Relaxed structures: Ag3Sn

One point defect at a time was put into Ag3Sn: Ag vacancy (site 1 of 2); Ag vacancy (site 2 of 2); Sn vacancy. The perfect cell has 32 atoms. Its lattice was held, and the atoms relaxed.

A neutral Ag vacancy (site 1 of 2) in Ag3Sn (I4/mmm), 32-atom cell, relaxed in r2SCAN:
{"group": "I4/mmm", "cell": {"a": 8.477, "c": 16.807}, "sites": [["Ag", "2b", 0, 0, 0.5], ["Ag", "4c", 0, 0.5, 0], ["Ag", "8f", 0.25, 0.25, 0.25], ["Ag", "16n", 0, 0.2481, 0.1228], ["Ag", "16n", 0, 0.2495, 0.3746], ["Sn", "4d", 0, 0.5, 0.25], ["Sn", "4e", 0, 0, 0.2475], ["Sn", "8h", 0.2477, 0.2477, 0]]}

A neutral Ag vacancy (site 1 of 2) in Ag3Sn (I4/mmm), 32-atom cell, relaxed in PBEsol:
{"group": "I4/mmm", "cell": {"a": 8.369, "c": 16.626}, "sites": [["Ag", "2b", 0, 0, 0.5], ["Ag", "4c", 0, 0.5, 0], ["Ag", "8f", 0.25, 0.25, 0.25], ["Ag", "16n", 0, 0.2481, 0.1236], ["Ag", "16n", 0, 0.2497, 0.3752], ["Sn", "4d", 0, 0.5, 0.25], ["Sn", "4e", 0, 0, 0.2486], ["Sn", "8h", 0.246, 0.246, 0]]}

A neutral Ag vacancy (site 2 of 2) in Ag3Sn (I4/mmm), 32-atom cell, relaxed in r2SCAN:
{"group": "I-4m2", "cell": {"a": 8.477, "c": 16.807}, "sites": [["Ag", "2b", 0, 0, 0.5], ["Ag", "2c", 0, 0.5, 0.25], ["Ag", "2d", 0, 0.5, 0.75], ["Ag", "4e", 0, 0, 0.2474], ["Ag", "4f", 0, 0.5, 0.0008], ["Ag", "8g", 0.2496, 0.2496, 0.5], ["Ag", "8h", 0.2485, 0.2515, 0.75], ["Ag", "8i", 0, 0.2486, 0.1231], ["Ag", "8i", 0, 0.2523, 0.6265], ["Sn", "8i", 0, 0.2445, 0.8796], ["Sn", "8i", 0, 0.2486, 0.3741]]}

A neutral Ag vacancy (site 2 of 2) in Ag3Sn (I4/mmm), 32-atom cell, relaxed in PBEsol:
{"group": "I-4m2", "cell": {"a": 8.369, "c": 16.626}, "sites": [["Ag", "2b", 0, 0, 0.5], ["Ag", "2c", 0, 0.5, 0.25], ["Ag", "2d", 0, 0.5, 0.75], ["Ag", "4e", 0, 0, 0.2478], ["Ag", "4f", 0, 0.5, 0.0004], ["Ag", "8g", 0.2492, 0.2492, 0.5], ["Ag", "8h", 0.2483, 0.2517, 0.75], ["Ag", "8i", 0, 0.2497, 0.1234], ["Ag", "8i", 0, 0.2527, 0.6263], ["Sn", "8i", 0, 0.2429, 0.8799], ["Sn", "8i", 0, 0.2486, 0.3741]]}

A neutral Sn vacancy in Ag3Sn (I4/mmm), 32-atom cell, relaxed in r2SCAN:
{"group": "I4/mmm", "cell": {"a": 8.477, "c": 16.807}, "sites": [["Ag", "4d", 0, 0.5, 0.25], ["Ag", "4e", 0, 0, 0.2426], ["Ag", "8h", 0.2496, 0.2496, 0.5], ["Ag", "16n", 0, 0.2455, 0.1196], ["Ag", "16n", 0, 0.2491, 0.373], ["Sn", "2b", 0, 0, 0.5], ["Sn", "4c", 0, 0.5, 0], ["Sn", "8f", 0.25, 0.25, 0.25]]}

A neutral Sn vacancy in Ag3Sn (I4/mmm), 32-atom cell, relaxed in PBEsol:
{"group": "I4/mmm", "cell": {"a": 8.369, "c": 16.626}, "sites": [["Ag", "4d", 0, 0.5, 0.25], ["Ag", "4e", 0, 0, 0.2444], ["Ag", "8h", 0.25, 0.25, 0], ["Ag", "16n", 0, 0.2454, 0.1202], ["Ag", "16n", 0, 0.2496, 0.3734], ["Sn", "2b", 0, 0, 0.5], ["Sn", "4c", 0, 0.5, 0], ["Sn", "8f", 0.25, 0.25, 0.25]]}
